Relaxed structures: Cd5ZnSTe5

One point defect at a time was put into Cd5ZnSTe5: Cd vacancy (site 3 of 5); S interstitial. The perfect cell has 24 atoms. Its lattice was held, and the atoms relaxed.

Cd5ZnSTe5 (Pmm2), relaxed in r2SCAN+rVV10:
{"group": "Pmm2", "cell": {"a": 4.481, "b": 4.482, "c": 18.961}, "sites": [["Cd", "1a", 0, 0, 0.0049], ["Cd", "1a", 0, 0, 0.3357], ["Cd", "1a", 0, 0, 0.6493], ["Cd", "1d", 0.5, 0.5, 0.513], ["Cd", "1d", 0.5, 0.5, 0.8267], ["S", "1b", 0, 0.5, 0.5812], ["Te", "1b", 0, 0.5, 0.2462], ["Te", "1b", 0, 0.5, 0.9158], ["Te", "1c", 0.5, 0, 0.0944], ["Te", "1c", 0.5, 0, 0.4244], ["Te", "1c", 0.5, 0, 0.7379], ["Zn", "1d", 0.5, 0.5, 0.1703]]}

A neutral Cd vacancy (site 3 of 5) in Cd5ZnSTe5 (Pmm2), 24-atom cell, relaxed in HSE06:
23
Lattice="-4.5118 4.5117 0 4.5118 4.5117 0 0 4.5117 -19.1276" pbc="T T T"
Cd 0 9.023 -19.121
Te 0 6.648 -17.575
Te 0 11.399 -17.575
Cd -2.256 6.768 -15.869
Cd 2.256 6.768 -15.869
Te -1.394 9.023 -14.239
Te 1.394 9.023 -14.239
Cd 0 4.512 -11.349
S 0 6.841 -11.178
S 0 11.206 -11.178
Cd -2.256 6.768 -9.851
Cd 2.256 6.768 -9.851
Te -2.25 4.512 -8.141
Te 2.25 4.512 -8.141
Cd 0 9.023 -6.466
Cd 0 4.512 -6.443
Te 0 2.243 -4.751
Te 0 6.78 -4.751
Zn -2.256 6.768 -3.292
Zn 2.256 6.768 -3.292
Te -2.19 4.512 -1.83
Te 2.19 4.512 -1.83
Cd 0 9.023 -0.274

A neutral Cd vacancy (site 3 of 5) in Cd5ZnSTe5 (Pmm2), 24-atom cell, relaxed in PBEsol:
23
Lattice="-4.4629 4.4628 0 4.4629 4.4628 0 0 4.4628 -18.887" pbc="T T T"
Cd 0 8.926 -18.836
Te 0 6.571 -17.305
Te 0 11.28 -17.305
Cd -2.231 6.694 -15.595
Cd 2.231 6.694 -15.595
Te -1.404 8.926 -13.965
Te 1.404 8.926 -13.965
Cd 0 4.463 -11.261
S 0 6.791 -11.131
S 0 11.061 -11.131
Cd -2.231 6.694 -9.795
Cd 2.231 6.694 -9.795
Te -2.224 4.463 -8.086
Te 2.224 4.463 -8.086
Cd 0 4.463 -6.384
Cd 0 8.926 -6.413
Te 0 2.217 -4.697
Te 0 6.709 -4.697
Zn -2.231 6.694 -3.246
Zn 2.231 6.694 -3.246
Te -2.159 4.463 -1.796
Te 2.159 4.463 -1.796
Cd 0 8.926 -0.248

A neutral Cd vacancy (site 3 of 5) in Cd5ZnSTe5 (Pmm2), 24-atom cell, relaxed in r2SCAN:
23
Lattice="-4.5059 4.5059 0 4.5059 4.5059 0 0 4.5059 -19.0811" pbc="T T T"
Cd 0 9.012 -19.055
Te 0 6.636 -17.507
Te 0 11.388 -17.507
Cd -2.253 6.759 -15.784
Cd 2.253 6.759 -15.784
Te -1.409 9.012 -14.14
Te 1.409 9.012 -14.14
Cd 0 4.506 -11.367
S 0 6.841 -11.199
S 0 11.183 -11.199
Cd -2.253 6.759 -9.868
Cd 2.253 6.759 -9.868
Te -2.247 4.506 -8.147
Te 2.247 4.506 -8.147
Cd 0 9.012 -6.463
Cd 0 4.506 -6.437
Te 0 2.239 -4.737
Te 0 6.773 -4.737
Zn -2.253 6.759 -3.284
Zn 2.253 6.759 -3.284
Te -2.185 4.506 -1.827
Te 2.185 4.506 -1.827
Cd 0 9.012 -0.267

A neutral Cd vacancy (site 3 of 5) in Cd5ZnSTe5 (Pmm2), 24-atom cell, relaxed in r2SCAN+rVV10:
23
Lattice="-4.4815 4.4815 0 4.4815 4.4815 0 0 4.4815 -18.9612" pbc="T T T"
Cd 0 8.963 -18.897
Te 0 6.594 -17.357
Te 0 11.332 -17.357
Cd -2.241 6.722 -15.632
Cd 2.241 6.722 -15.632
Te -1.412 8.963 -13.986
Te 1.412 8.963 -13.986
Cd 0 4.482 -11.376
S 0 6.815 -11.187
S 0 11.111 -11.187
Cd -2.241 6.722 -9.853
Cd 2.241 6.722 -9.853
Te -2.232 4.482 -8.129
Te 2.232 4.482 -8.129
Cd 0 4.482 -6.412
Cd 0 8.963 -6.447
Te 0 2.224 -4.714
Te 0 6.739 -4.714
Zn -2.241 6.722 -3.259
Zn 2.241 6.722 -3.259
Te -2.166 4.482 -1.801
Te 2.166 4.482 -1.801
Cd 0 8.963 -0.249

A neutral S interstitial in Cd5ZnSTe5 (Pmm2), 24-atom cell, relaxed in HSE06:
25
Lattice="-4.5118 4.5117 0 4.5118 4.5117 0 0 4.5117 -19.1276" pbc="T T T"
Cd -0.241 4.86 -19.113
Cd 0.238 9.372 -19.113
Te -0.044 7.076 -17.407
Te 0.042 11.588 -17.407
Cd 2.254 6.875 -15.819
Cd -2.257 6.966 -15.693
Te 2.254 9.138 -14.127
Te -2.257 9.202 -14.045
Cd -0.03 4.52 -12.448
Cd 0.027 9.032 -12.448
S -0.005 6.78 -11.155
S 0.002 11.291 -11.155
Cd -2.257 6.739 -9.894
Cd 2.254 6.704 -9.899
Te -2.257 4.449 -8.248
Te 2.254 4.45 -8.206
Cd -0.023 4.321 -6.586
Cd 0.02 8.833 -6.586
Te -0.032 2.054 -4.892
Te 0.029 6.566 -4.892
Zn -2.257 6.532 -3.58
Zn 2.254 6.282 -3.435
Te 2.254 4.083 -1.84
S -2.257 2.711 -1.4
Te -2.257 5.111 -1.374

A neutral S interstitial in Cd5ZnSTe5 (Pmm2), 24-atom cell, relaxed in PBEsol:
25
Lattice="-4.4629 4.4628 0 4.4629 4.4628 0 0 4.4628 -18.887" pbc="T T T"
Te -0.031 7.115 -17.193
Te 0.028 11.578 -17.193
Cd 2.23 6.829 -15.617
Cd -2.233 6.928 -15.515
Te 2.23 9.08 -13.957
Te -2.233 9.134 -13.863
Cd -0.035 4.476 -12.289
Cd 0.032 8.938 -12.289
S -0.002 6.713 -11.014
S -0.001 11.176 -11.014
Cd 2.23 6.624 -9.773
Cd -2.233 6.667 -9.78
Te -2.233 4.401 -8.145
Te 2.23 4.393 -8.093
Cd -0.027 4.238 -6.497
Cd 0.024 8.701 -6.497
Te -0.056 1.994 -4.816
Te 0.053 6.457 -4.816
Zn -2.233 6.363 -3.583
Zn 2.23 6.099 -3.359
Te 2.23 3.913 -1.8
Te -2.233 5 -1.368
S -2.233 2.563 -1.329
Cd -0.276 0.485 -0.018
Cd 0.273 4.948 -0.018

A neutral S interstitial in Cd5ZnSTe5 (Pmm2), 24-atom cell, relaxed in r2SCAN:
25
Lattice="-4.5059 4.5059 0 4.5059 4.5059 0 0 4.5059 -19.0811" pbc="T T T"
Te -0.036 7.118 -17.366
Te 0.033 11.624 -17.366
Cd 2.251 6.873 -15.773
Cd -2.254 6.974 -15.661
Te 2.251 9.144 -14.091
Te -2.254 9.2 -13.997
Cd -0.035 4.515 -12.406
Cd 0.032 9.021 -12.406
S -0.004 6.774 -11.123
S 0.001 11.279 -11.123
Cd -2.254 6.732 -9.876
Cd 2.251 6.692 -9.876
Te -2.254 4.445 -8.229
Te 2.251 4.442 -8.181
Cd -0.025 4.297 -6.564
Cd 0.022 8.802 -6.564
Te -0.042 2.033 -4.867
Te 0.039 6.539 -4.867
Zn -2.254 6.478 -3.595
Zn 2.251 6.226 -3.414
Te 2.251 4.023 -1.856
S -2.254 2.663 -1.387
Te -2.254 5.08 -1.387
Cd -0.266 0.413 -0.008
Cd 0.263 4.919 -0.008

A neutral S interstitial in Cd5ZnSTe5 (Pmm2), 24-atom cell, relaxed in r2SCAN+rVV10:
25
Lattice="-4.4815 4.4815 0 4.4815 4.4815 0 0 4.4815 -18.9612" pbc="T T T"
Te -0.024 7.152 -17.257
Te 0.021 11.633 -17.257
Cd 2.239 6.843 -15.668
Cd -2.242 6.959 -15.577
Te 2.239 9.119 -14.009
Te -2.242 9.166 -13.901
Cd -0.041 4.492 -12.328
Cd 0.038 8.974 -12.328
S -0.002 6.741 -11.053
S -0.001 11.223 -11.053
Cd -2.242 6.699 -9.822
Cd 2.239 6.653 -9.814
Te -2.242 4.424 -8.178
Te 2.239 4.415 -8.125
Cd -0.026 4.25 -6.522
Cd 0.023 8.732 -6.522
Te -0.053 2.001 -4.829
Te 0.05 6.482 -4.829
Zn -2.242 6.38 -3.593
Zn 2.239 6.122 -3.379
Te 2.239 3.93 -1.838
S -2.242 2.59 -1.352
Te -2.242 5.009 -1.376
Cd -0.292 0.497 -0.024
Cd 0.289 4.978 -0.024
